Crystal record: Y2HfZrZn12 (P-6m2)

This crystal was built from YZrZn6 (P-6m2) by replacing 50% of the Zr by Hf in an ordered pattern.

How was it computed?
The geometry is from r2SCAN (VASP, 450 eV cutoff) under symmetry constraints. Single-point runs followed with the hybrid HSE06 (VASP). Values from PBEsol (VASP) and the machine-learned potential PET-OMat-S follow a separate relaxation.

Computing times, on virtual CPUs of a shared Intel Xeon server
Method | k-points | One run
r2SCAN (VASP) | 6×6×4 | 3.1 min on 16 CPUs
PBEsol (VASP) | 6×6×4 | 2.6 min on 4 CPUs
r2SCAN-L (VASP) | 6×6×4 | 2.7 min on 16 CPUs
HSE06 (VASP) | 6×6×4 | 90 min on 16 CPUs
PET-OMat-S | n/a | under 1 s on 1 CPU
One run is the wall time to compute the 16-atom cell from scratch, at fixed geometry with those k-points, plus any analysis of its bands, orbitals and charges, which differs between methods. HSE06 (VASP) takes its exact exchange from every second k-point along each axis.

HSE06 tends to make a metal's bands too wide and its moments too large, so a GGA is often nearer to measurement. The density of states is a broadened average over interpolated bands, and can be 20% or more from the value at the Fermi level itself.

Where are the atoms?
Hexagonal, P-6m2 (No. 187), with a = 6.005 Å, c = 8.672 Å
Zn 6n (0.1763, 0.3525, 0.248), 3j (0.0329, 0.5165, 0), 3k (0.0358, 0.5179, 1/2)
Y 2i (2/3, 1/3, 0.251)
Hf 1a (0, 0, 0)
Zr 1b (0, 0, 1/2)

What does the calculation predict?
Method | Formation energy (eV/atom) | Volume per atom (Å³) | Bulk modulus (GPa) | Density of states within 0.4 eV of E_F (states/eV per atom)
r2SCAN | −0.297 | 16.93 | n/a | 0.40
HSE06 | n/a | n/a | n/a | 0.33
PBEsol | −0.281 | 16.54 | n/a | 0.43
PET-OMat-S | −0.281 | 17.45 | 84 | n/a

It has no band gap in r2SCAN. It has none in HSE06 either.

What is known of its stability?
At 0 K, PET-OMat-S finds no imaginary vibration in a supercell of 64 atoms.